Relaxed structures: Ca3STe2

One point defect at a time was put into Ca3STe2: S vacancy; Te-on-S antisite. The perfect cell has 36 atoms. Its lattice was held, and the atoms relaxed.

Ca3STe2 (P63/mmc), relaxed in PBEsol:
{"group": "P6_3/mmc", "cell": {"a": 4.235, "c": 21.831}, "sites": [["Ca", "2a", 0, 0, 0], ["Ca", "4f", "1/3", "2/3", 0.1736], ["S", "2b", 0, 0, 0.25], ["Te", "4f", "1/3", "2/3", 0.5867]]}

Ca3STe2 (P63/mmc), relaxed in r2SCAN:
{"group": "P6_3/mmc", "cell": {"a": 4.297, "c": 22.037}, "sites": [["Ca", "2a", 0, 0, 0], ["Ca", "4f", "1/3", "2/3", 0.1734], ["S", "2b", 0, 0, 0.25], ["Te", "4f", "1/3", "2/3", 0.5867]]}

A neutral S vacancy in Ca3STe2 (P63/mmc), 36-atom cell, relaxed in HSE06:
{"group": "P-62m", "cell": {"a": 7.438, "c": 22.069}, "sites": [["Ca", "2e", 0, 0, 0.2512], ["Ca", "4h", "1/3", "2/3", 0.2502], ["Ca", "6i", 0, 0.3428, 0.0777], ["Ca", "6i", 0, 0.6668, 0.4235], ["S", "1b", 0, 0, 0.5], ["S", "2c", "1/3", "2/3", 0], ["S", "2d", "1/3", "2/3", 0.5], ["Te", "6i", 0, 0.3338, 0.3369], ["Te", "6i", 0, 0.6696, 0.1639]]}

A neutral S vacancy in Ca3STe2 (P63/mmc), 36-atom cell, relaxed in PBEsol:
{"group": "P-62m", "cell": {"a": 7.334, "c": 21.831}, "sites": [["Ca", "2e", 0, 0, 0.2516], ["Ca", "4h", "1/3", "2/3", 0.2502], ["Ca", "6i", 0, 0.3443, 0.0775], ["Ca", "6i", 0, 0.6669, 0.4238], ["S", "1b", 0, 0, 0.5], ["S", "2c", "1/3", "2/3", 0], ["S", "2d", "1/3", "2/3", 0.5], ["Te", "6i", 0, 0.3341, 0.337], ["Te", "6i", 0, 0.6705, 0.1638]]}

A neutral S vacancy in Ca3STe2 (P63/mmc), 36-atom cell, relaxed in r2SCAN:
{"group": "P-62m", "cell": {"a": 7.443, "c": 22.037}, "sites": [["Ca", "2e", 0, 0, 0.2512], ["Ca", "4h", "1/3", "2/3", 0.2502], ["Ca", "6i", 0, 0.3436, 0.0776], ["Ca", "6i", 0, 0.6668, 0.4235], ["S", "1b", 0, 0, 0.5], ["S", "2c", "1/3", "2/3", 0], ["S", "2d", "1/3", "2/3", 0.5], ["Te", "6i", 0, 0.3339, 0.337], ["Te", "6i", 0, 0.6699, 0.1637]]}

A neutral Te-on-S antisite in Ca3STe2 (P63/mmc), 36-atom cell, relaxed in HSE06:
{"group": "P-62m", "cell": {"a": 7.438, "c": 22.069}, "sites": [["Ca", "2e", 0, 0, 0.2528], ["Ca", "4h", "1/3", "2/3", 0.251], ["Ca", "6i", 0, 0.352, 0.0792], ["Ca", "6i", 0, 0.6669, 0.4238], ["S", "1b", 0, 0, 0.5], ["S", "2c", "1/3", "2/3", 0], ["S", "2d", "1/3", "2/3", 0.5], ["Te", "1a", 0, 0, 0], ["Te", "6i", 0, 0.3343, 0.3376], ["Te", "6i", 0, 0.6724, 0.1656]]}

A neutral Te-on-S antisite in Ca3STe2 (P63/mmc), 36-atom cell, relaxed in PBEsol:
{"group": "P-62m", "cell": {"a": 7.334, "c": 21.831}, "sites": [["Ca", "2e", 0, 0, 0.2533], ["Ca", "4h", "1/3", "2/3", 0.2508], ["Ca", "6i", 0, 0.3526, 0.0791], ["Ca", "6i", 0, 0.667, 0.4241], ["S", "1b", 0, 0, 0.5], ["S", "2c", "1/3", "2/3", 0], ["S", "2d", "1/3", "2/3", 0.5], ["Te", "1a", 0, 0, 0], ["Te", "6i", 0, 0.3348, 0.3377], ["Te", "6i", 0, 0.6735, 0.1656]]}

A neutral Te-on-S antisite in Ca3STe2 (P63/mmc), 36-atom cell, relaxed in r2SCAN:
{"group": "P-62m", "cell": {"a": 7.443, "c": 22.037}, "sites": [["Ca", "2e", 0, 0, 0.2528], ["Ca", "4h", "1/3", "2/3", 0.2511], ["Ca", "6i", 0, 0.3517, 0.0792], ["Ca", "6i", 0, 0.6669, 0.4239], ["S", "1b", 0, 0, 0.5], ["S", "2c", "1/3", "2/3", 0], ["S", "2d", "1/3", "2/3", 0.5], ["Te", "1a", 0, 0, 0], ["Te", "6i", 0, 0.3342, 0.3378], ["Te", "6i", 0, 0.6721, 0.1656]]}
